Computed properties of V2CSi (R-3m)

V2CSi was derived from Nb2CSi (R-3m; itself made from TaC by substitution) by replacing Nb by V.

We optimised the atoms and lattice with plane-wave PBEsol in our DFT code, keeping the symmetry. For comparison we relaxed it with the machine-learned potential PET-OMat-S.

Computing times, on virtual CPUs of a shared Intel Xeon (Granite Rapids) server
Method | k-points | One run
PBEsol (our DFT code) | 14×14×14 | 51 s on 1 CPU
r2SCAN (VASP) | 14×14×14 | not given
PET-OMat-S | n/a | under 1 s on 1 CPU
One run is the wall time to compute the 4-atom cell from scratch, at fixed geometry with those k-points, plus any analysis of its bands, orbitals and charges, which differs between methods.

A machine-learned potential finds that this structure, once disturbed, distorts and gains at least 39 meV per atom. The density of states is a broadened average over interpolated bands, and can be 20% or more from the value at the Fermi level itself. The formation energy's elemental references include diamond-cubic C. The Fermi velocity is from interpolated bands, which at times puts it 10 to 20% too low.

Trigonal, R-3m (No. 166, hexagonal axes), with a = 2.863 Å, c = 18.996 Å
C 3b (0, 0, 1/2)
Si 3a (0, 0, 0)
V 6c (0, 0, 0.2250)

Formation energy (eV/atom): PBEsol gives −0.525, PET-OMat-S gives −0.474
Volume per atom (Å³): PBEsol gives 11.24, PET-OMat-S gives 11.58
Density of states at E_F (states/eV per atom): PBEsol gives 0.96
Highest phonon at Γ (cm⁻¹): PBEsol gives 742, PET-OMat-S gives 702
Mean Fermi velocity (10⁵ m/s): PBEsol gives 2.9

It has no band gap in PBEsol, and the states at the Fermi level are mainly V d.

At 0 K, PBEsol finds no imaginary vibration at the zone centre, though PET-OMat-S finds it unstable against strain.